K3TiCl6 (R-3)

The starting structure is a calculated one from the Alexandria database (agm002262498).

How was it computed?
We optimised the atoms and lattice with plane-wave HSE06 in our DFT code, keeping the symmetry. For comparison we relaxed it with r2SCAN (our DFT code) and the machine-learned potential PET-OMat-S.

Computing times, on virtual CPUs of a shared Intel Xeon server
Method | k-points | One run
HSE06 (our DFT code) | 4×4×4 | 2.6 min on 4 CPUs
HSE06 (VASP) | 2×2×2 | not given
r2SCAN (our DFT code) | 4×4×4 | 1.8 min on 2 CPUs
r2SCAN+D3(BJ)-ATM (our DFT code) | 4×4×4 | 1.9 min on 1 CPU
HISS (our DFT code) | 2×2×2 | 2.8 min on 1 CPU
PET-OMat-S | n/a | under 1 s on 1 CPU
One run is the wall time to compute the 10-atom cell from scratch, at fixed geometry with those k-points, plus any analysis of its bands, orbitals and charges, which differs between methods. Semilocal runs correct the energies, forces and stresses of HSE06 (VASP) for a coarse k-mesh, and a single run's time leaves them out.

Bulk K3TiCl6 was computed with parallel spins. At its relaxed geometry under PBEsol, the lower of two antiparallel starts ends within 15 meV per magnetic atom, so the true order is left open.

Where are the atoms?
The crystal is trigonal (R-3). Its primitive cell in extended XYZ format, in Å:
10
Lattice="3.8455 2.2202 5.8912 -3.8455 2.2202 5.8912 0 -4.4405 5.8912" pbc="T T T"
Cl -0.742 1.86 10.229
Cl 0.742 -1.86 7.444
Cl -1.24 -1.573 10.229
Cl 1.24 1.573 7.444
Cl 1.982 -0.287 10.229
Cl -1.982 0.287 7.444
K 0 0 0
K 0 0 4.841
K 0 0 12.833
Ti 0 0 8.837

What does the calculation predict?
Property | HSE06 | r2SCAN | PET-OMat-S
Band gap (eV) | 2.81 | 0.76 | n/a
Formation energy (eV/atom) | −2.039 | −2.138 | −1.995
Spin moment per atom (μB) | 0.10 | 0.10 | n/a
Volume per atom (Å³) | 30.18 | 29.38 | 30.70

In HSE06 the conduction edge is mainly Ti d. The hybrid HISS in our DFT code disagrees on the band gap, giving 4.19 eV. Local-orbital PBEsol in the program SIESTA disagrees on the band gap, giving 0.00 eV. PBEsol+DMFT in the program w2dynamics has no result, as its self-consistent loop didn't settle.

What is known of its stability?
At 0 K, PBEsol in our DFT code finds no imaginary vibration at the zone centre.